Orthorhombic BiAsS3 from first principles

The starting structure is a calculated one from the Alexandria database (agm003705846).

Method
We optimised the atoms and lattice with plane-wave PBEsol in our DFT code, keeping the symmetry. We then ran the hybrid HSE06 (VASP) and r2SCAN (GPAW) on the result. For comparison we relaxed it with the machine-learned potential PET-OMat-S.

Computing times, on virtual CPUs of a shared Intel Xeon server
Method | k-points | One run
PBEsol (our DFT code) | 3×6×2 | 1.7 min on 1 CPU
r2SCAN (GPAW) | 3×6×2 | not given
HISS (our DFT code) | 2×5×2 | 2.7 min on 4 CPUs
HSE06 (VASP) | 2×5×2 | not given
PET-OMat-S | n/a | under 1 s on 1 CPU
One run is the wall time to compute the 20-atom cell from scratch, at fixed geometry with those k-points, plus any analysis of its bands, orbitals and charges, which differs between methods. Semilocal runs correct the energies, forces and stresses of HISS (our DFT code) and HSE06 (VASP) for a coarse k-mesh, and a single run's time leaves them out.

Spin-orbit coupling is left out of the properties listed below, though the crystal holds Bi. The formation energy's elemental references include the S8 molecule. The HSE06 k-mesh is coarse, which can put its gap about 0.05 eV off.

Structure
{"space_group": "Pnma (No. 62)", "abc_angstrom": [9.214, 3.773, 12.987], "angles": [90, 90, 90], "sites": [["S", "4c", 0.1643, 0.25, 0.026], ["S", "4c", 0.3004, 0.25, 0.2879], ["S", "4c", 0.0104, 0.75, 0.3788], ["As", "4c", 0.1565, 0.25, 0.4405], ["Bi", "4c", 0.0068, 0.25, 0.8547]]}

Bi has 6 S at 2.66 to 3.04 Å; As has 6 S at 2.38 to 2.81 Å.

Stability
At 0 K, PBEsol finds no imaginary vibration at the zone centre.

Properties
Property | Method and value
Band gap (eV) | PBEsol gives 0.81, HSE06 gives 1.45, r2SCAN gives 1.04
Formation energy (eV/atom) | PBEsol gives −0.267, PET-OMat-S gives −0.207
Volume per atom (Å³) | PBEsol gives 22.58, PET-OMat-S gives 25.33
Bulk modulus (GPa) | PBEsol gives 33, PET-OMat-S gives 18
Harmonic-mean electron mass (m_e) | PBEsol gives 0.235, r2SCAN gives 0.255
Shear modulus (GPa) | PBEsol gives 13, PET-OMat-S gives 8
Debye temperature from elasticity (K) | PBEsol gives 183, PET-OMat-S gives 145

In PBEsol the gap is indirect; the valence edge is mainly S p.